Relaxed structures: Ga5AlN3Sb3

In Ga5AlN3Sb3, every Ga atom was replaced by B or In. Each began in the structure of Ga5AlN3Sb3, and the atoms and the lattice relaxed within its symmetry.

In5AlN3Sb3 (Pm), held on the lattice of Ga5AlN3Sb3, relaxed in PBE (VASP):
{"group": "Pm", "cell": {"a": 7.838, "b": 3.262, "c": 10.8, "beta": 97.37}, "sites": [["Al", "1b", 0.5235, 0.5, 0.9885], ["In", "1a", 0.3008, 0, 0.771], ["In", "1a", 0.8632, 0, 0.0281], ["In", "1a", 0.967, 0, 0.3532], ["In", "1b", 0.2564, 0.5, 0.1539], ["In", "1b", 0.7295, 0.5, 0.722], ["N", "1a", 0.0815, 0, 0.1612], ["N", "1a", 0.4048, 0, 0.965], ["N", "1b", 0.7389, 0.5, 0.9264], ["Sb", "1a", 0.4806, 0, 0.5556], ["Sb", "1b", 0.0414, 0.5, 0.6221], ["Sb", "1b", 0.6124, 0.5, 0.253]]}
